Relaxed structures: SnGeSi14

One point defect at a time was put into SnGeSi14: Si vacancy (site 2 of 5); Si vacancy (site 3 of 5); Si vacancy (site 5 of 5). The perfect cell has 32 atoms. Its lattice was held, and the atoms relaxed.

SnGeSi14 (P-42m), relaxed in LDA (VASP):
{"group": "P-42m", "cell": {"a": 5.489, "c": 10.972}, "sites": [["Ge", "1c", 0, 0, 0.5], ["Si", "1b", 0.5, 0.5, 0.5], ["Si", "1d", 0.5, 0.5, 0], ["Si", "4m", 0, 0.5, 0.2542], ["Si", "4n", 0.2502, 0.2502, 0.376], ["Si", "4n", 0.2638, 0.2638, 0.8668], ["Sn", "1a", 0, 0, 0]]}

A neutral Si vacancy (site 2 of 5) in SnGeSi14 (P-42m), 32-atom cell, relaxed in LDA (VASP):
31
Lattice="-5.489 5.489 0 -5.489 -5.489 0 5.489 0 10.9724" pbc="T T T"
Si -4.165 -4.066 1.349
Si -6.813 -1.423 1.349
Si -1.514 -1.466 1.481
Si -3.975 1.466 1.481
Si -8.234 0 2.665
Si -5.489 -2.745 2.79
Si -5.489 2.745 2.791
Si -2.745 0 2.909
Si -6.929 1.386 4.112
Si -4.049 4.103 4.112
Si -4.229 -1.357 4.232
Si -1.26 1.357 4.232
Si -2.706 -2.657 5.516
Si -2.783 2.657 5.516
Ge -5.764 -0.077 5.638
Ge 0.275 0.077 5.638
Si -1.274 -1.297 6.832
Si -4.215 1.297 6.832
Si 1.7 1.489 7.147
Si -1.7 4 7.147
Si 0 -2.745 8.179
Si -2.745 0 8.183
Si 0 2.745 8.241
Si -1.819 -3.962 9.172
Si 1.819 -1.527 9.172
Si -4.143 -1.34 9.557
Si -1.346 1.34 9.557
Sn 0.324 -0.107 10.812
Sn 5.165 0.107 10.812
Si -2.768 -2.667 10.933
Si -2.721 2.667 10.933

A neutral Si vacancy (site 3 of 5) in SnGeSi14 (P-42m), 32-atom cell, relaxed in LDA (VASP):
{"group": "I-4m2", "cell": {"a": 7.763, "c": 21.945}, "sites": [["Ge", "2a", 0, 0, 0], ["Ge", "2b", 0, 0, 0.5], ["Si", "2d", 0, 0.5, 0.75], ["Si", "4f", 0, 0.5, 0.5033], ["Si", "8i", 0, 0.2461, 0.9345], ["Si", "8i", 0, 0.2522, 0.4388], ["Si", "8i", 0, 0.2566, 0.6848], ["Si", "8i", 0, 0.3173, 0.1901], ["Si", "16j", 0.2431, 0.2554, 0.1259], ["Sn", "4e", 0, 0, 0.2413]]}

A neutral Si vacancy (site 5 of 5) in SnGeSi14 (P-42m), 32-atom cell, relaxed in LDA (VASP):
{"group": "I-4m2", "cell": {"a": 7.763, "c": 21.945}, "sites": [["Ge", "4e", 0, 0, 0.2489], ["Si", "2c", 0, 0.5, 0.25], ["Si", "4f", 0, 0.5, 0.0027], ["Si", "8i", 0, 0.2503, 0.1872], ["Si", "8i", 0, 0.2588, 0.4309], ["Si", "8i", 0, 0.2644, 0.6959], ["Si", "8i", 0, 0.2663, 0.9337], ["Si", "16j", 0.243, 0.2535, 0.6296], ["Sn", "2a", 0, 0, 0], ["Sn", "2b", 0, 0, 0.5]]}
